Relaxed structures: Co2NiAl3

Films of Co2NiAl3 were cut with (110) or (101) faces. Each has the bulk's composition, and bare surfaces. Indices refer to the conventional cell of the ordered crystal (P4/mmm). On the cubic axes of the simpler crystal in which Co and Ni aren't told apart, (110) is of the type {110} and (101) is of the type {310}. The in-plane lattice was held at the bulk's, and all atoms relaxed.

Co2NiAl3 (P4/mmm), relaxed in r2SCAN+rVV10:
{"group": "P4/mmm", "cell": {"a": 2.824, "c": 8.543}, "sites": [["Al", "1d", 0.5, 0.5, 0.5], ["Al", "2h", 0.5, 0.5, 0.1689], ["Co", "2g", 0, 0, 0.3335], ["Ni", "1a", 0, 0, 0]]}

The (110) surface of Co2NiAl3 (P4/mmm), 8.0 Å film, relaxed in r2SCAN:
24
Lattice="8.5652 0 0 0 4.0007 0 0 0 18.9829" pbc="T T F"
Al 1.457 0 6.381
Al 4.283 0 6.41
Al 7.108 0 6.381
Ni 0 2 6.579
Co 2.851 2 6.57
Co 5.714 2 6.57
Ni 0 0 8.512
Co 2.85 0 8.511
Co 5.715 0 8.511
Al 1.467 2 8.478
Al 4.283 2 8.486
Al 7.098 2 8.478
Al 1.467 0 10.505
Al 4.283 0 10.497
Al 7.098 0 10.505
Ni 0 2 10.471
Co 2.85 2 10.472
Co 5.715 2 10.472
Ni 0 0 12.404
Co 2.851 0 12.413
Co 5.714 0 12.413
Al 1.457 2 12.602
Al 4.283 2 12.573
Al 7.108 2 12.602

The (110) surface of Co2NiAl3 (P4/mmm), 8.0 Å film, relaxed in PBEsol:
24
Lattice="8.6124 0 0 0 3.9885 0 0 0 18.9829" pbc="T T F"
Al 1.469 0 6.382
Al 4.306 0 6.402
Al 7.143 0 6.382
Ni 0 1.994 6.592
Co 2.869 1.994 6.579
Co 5.744 1.994 6.579
Ni 0 0 8.511
Co 2.868 0 8.51
Co 5.744 0 8.51
Al 1.478 1.994 8.486
Al 4.306 1.994 8.493
Al 7.134 1.994 8.486
Al 1.478 0 10.497
Al 4.306 0 10.49
Al 7.134 0 10.497
Ni 0 1.994 10.472
Co 2.868 1.994 10.473
Co 5.744 1.994 10.473
Ni 0 0 12.391
Co 2.869 0 12.404
Co 5.744 0 12.404
Al 1.469 1.994 12.601
Al 4.306 1.994 12.58
Al 7.143 1.994 12.601

The (110) surface of Co2NiAl3 (P4/mmm), 8.0 Å film, relaxed in r2SCAN+rVV10:
24
Lattice="8.5459 0 0 0 3.9929 0 0 0 18.9829" pbc="T T F"
Al 1.454 0 6.38
Al 4.273 0 6.408
Al 7.092 0 6.38
Ni 0 1.996 6.585
Co 2.845 1.996 6.576
Co 5.701 1.996 6.576
Ni 0 0 8.512
Co 2.843 0 8.511
Co 5.703 0 8.511
Al 1.463 1.996 8.481
Al 4.273 1.996 8.489
Al 7.083 1.996 8.481
Al 1.463 0 10.502
Al 4.273 0 10.494
Al 7.083 0 10.502
Ni 0 1.996 10.471
Co 2.843 1.996 10.472
Co 5.703 1.996 10.472
Ni 0 0 12.398
Co 2.845 0 12.407
Co 5.701 0 12.407
Al 1.454 1.996 12.603
Al 4.273 1.996 12.575
Al 7.092 1.996 12.603

The (101) surface of Co2NiAl3 (P4/mmm), 10.7 Å film, relaxed in r2SCAN:
24
Lattice="9.0203 0 0 0 2.8289 0 0 0 22.8303" pbc="T T F"
Al 0.865 1.414 6.547
Co 5.572 0 6.669
Al 3.739 1.414 7.276
Ni 8.162 0 7.373
Co 1.905 0 8.211
Al 6.394 1.414 8.317
Co 4.562 0 9.172
Al 0.095 1.414 9.167
Al 2.772 1.414 10.045
Ni 7.306 0 10.106
Al 5.446 1.414 10.945
Co 0.983 0 10.97
Co 3.669 0 11.86
Al 8.225 1.414 11.886
Ni 6.365 0 12.724
Al 1.88 1.414 12.785
Co 0.09 0 13.659
Al 4.556 1.414 13.663
Al 7.278 1.414 14.514
Co 2.747 0 14.62
Ni 5.51 0 15.457
Al 0.912 1.414 15.554
Co 8.1 0 16.161
Al 3.786 1.414 16.284

The (101) surface of Co2NiAl3 (P4/mmm), 10.7 Å film, relaxed in PBEsol:
24
Lattice="9.0624 0 0 0 2.8203 0 0 0 22.8303" pbc="T T F"
Al 0.853 1.41 6.554
Co 5.599 0 6.672
Al 3.748 1.41 7.275
Ni 8.172 0 7.375
Co 1.907 0 8.205
Al 6.407 1.41 8.331
Co 4.563 0 9.172
Al 0.092 1.41 9.171
Al 2.776 1.41 10.045
Ni 7.34 0 10.118
Al 5.459 1.41 10.939
Co 0.989 0 10.97
Co 3.684 0 11.861
Al 8.276 1.41 11.891
Ni 6.396 0 12.713
Al 1.897 1.41 12.786
Co 0.111 0 13.658
Al 4.581 1.41 13.659
Al 7.329 1.41 14.499
Co 2.766 0 14.625
Ni 5.564 0 15.455
Al 0.925 1.41 15.555
Co 8.137 0 16.159
Al 3.821 1.41 16.277

The (101) surface of Co2NiAl3 (P4/mmm), 10.7 Å film, relaxed in r2SCAN+rVV10:
24
Lattice="9.0002 0 0 0 2.8234 0 0 0 22.8303" pbc="T T F"
Al 0.869 1.412 6.544
Co 5.572 0 6.673
Al 3.735 1.412 7.276
Ni 8.146 0 7.377
Co 1.903 0 8.215
Al 6.383 1.412 8.324
Co 4.553 0 9.174
Al 0.098 1.412 9.168
Al 2.766 1.412 10.046
Ni 7.292 0 10.11
Al 5.434 1.412 10.945
Co 0.98 0 10.971
Co 3.661 0 11.859
Al 8.207 1.412 11.885
Ni 6.349 0 12.721
Al 1.875 1.412 12.784
Co 0.088 0 13.657
Al 4.544 1.412 13.662
Al 7.258 1.412 14.507
Co 2.738 0 14.615
Ni 5.495 0 15.453
Al 0.906 1.412 15.554
Co 8.069 0 16.158
Al 3.772 1.412 16.287
